Relaxed structures: Ti4FeRh

In Ti4FeRh, every Fe atom was replaced by Ni, Cu or Ru. Each began in the structure of Ti4FeRh, and the atoms and the lattice relaxed within its symmetry.

Ti4FeRh (P4/mmm), relaxed in OFR2 (VASP):
{"group": "P4/mmm", "cell": {"a": 2.999, "c": 9.624}, "sites": [["Fe", "1a", 0, 0, 0], ["Rh", "1d", 0.5, 0.5, 0.5], ["Ti", "2g", 0, 0, 0.335], ["Ti", "2h", 0.5, 0.5, 0.1494]]}

Ti4FeRh (P4/mmm), relaxed in AM05 (SIESTA):
{"group": "P4/mmm", "cell": {"a": 3.001, "c": 9.55}, "sites": [["Fe", "1a", 0, 0, 0], ["Rh", "1d", 0.5, 0.5, 0.5], ["Ti", "2g", 0, 0, 0.3348], ["Ti", "2h", 0.5, 0.5, 0.1501]]}

Ti4NiRh (P4/mmm), relaxed in PBEsol (VASP):
{"group": "P4/mmm", "cell": {"a": 3.01, "c": 9.596}, "sites": [["Ni", "1a", 0, 0, 0], ["Rh", "1d", 0.5, 0.5, 0.5], ["Ti", "2g", 0, 0, 0.3351], ["Ti", "2h", 0.5, 0.5, 0.1546]]}

Ti4CuRh (P4/mmm), relaxed in PBEsol (VASP):
{"group": "P4/mmm", "cell": {"a": 2.991, "c": 10.012}, "sites": [["Cu", "1a", 0, 0, 0], ["Rh", "1d", 0.5, 0.5, 0.5], ["Ti", "2g", 0, 0, 0.3407], ["Ti", "2h", 0.5, 0.5, 0.1633]]}

Ti4RuRh (P4/mmm), relaxed in OFR2 (VASP):
{"group": "P4/mmm", "cell": {"a": 3.052, "c": 9.644}, "sites": [["Rh", "1d", 0.5, 0.5, 0.5], ["Ru", "1a", 0, 0, 0], ["Ti", "2g", 0, 0, 0.3383], ["Ti", "2h", 0.5, 0.5, 0.1565]]}

Ti4RuRh (P4/mmm), relaxed in AM05 (SIESTA):
{"group": "P4/mmm", "cell": {"a": 3.053, "c": 9.587}, "sites": [["Rh", "1d", 0.5, 0.5, 0.5], ["Ru", "1a", 0, 0, 0], ["Ti", "2g", 0, 0, 0.3382], ["Ti", "2h", 0.5, 0.5, 0.1571]]}
